In3SbSe3Te3 (Cm)

This crystal was built from Bi3SbSe3Te3 (Cm; itself made from Bi2Te3 by substitution) by replacing Bi by In.

The geometry is from PBEsol (GPAW, 550 eV cutoff) under symmetry constraints. Single-point runs followed with PBE (VASP).

Computing times, on virtual CPUs of a shared server
Method | k-points | One run
PBEsol (GPAW) | 8×5×8 | 11 min on 8 CPUs
PBE (VASP) | 8×5×8 | not given
One run is the wall time to compute the 10-atom cell from scratch, at fixed geometry with those k-points, plus any analysis of its bands, orbitals and charges, which differs between methods.

Spin-orbit coupling is left out of the properties listed below, though the crystal holds Te.

{"space_group": "Cm (No. 8)", "abc_angstrom": [19.338, 4.132, 7.127], "angles": [90, 94.44, 90], "sites": [["Se", "2a", 0.8211, 0, 0.6146], ["Se", "2a", 0.6767, 0, 0.9104], ["Se", "2a", 0.494, 0, 0.4593], ["Sb", "2a", 0.3983, 0, 0.7845], ["Te", "2a", 0.0023, 0, 0.9678], ["Te", "2a", 0.3239, 0, 0.1174], ["Te", "2a", 0.1724, 0, 0.3877], ["In", "2a", 0.1151, 0, 0.733], ["In", "2a", 0.5913, 0, 0.1982], ["In", "2a", 0.9048, 0, 0.3271]]}

Sb has 3 Se at 2.77 to 3.08 and 3 Te at 2.87 to 3.10 Å.

Band gap (eV): PBE gives 0.06
Formation energy (eV/atom): PBEsol gives −0.309
Volume per atom (Å³): PBEsol gives 28.39

The machine-learned potential SevenNet-l3i5 has no result, as it relaxes the crystal to another structure.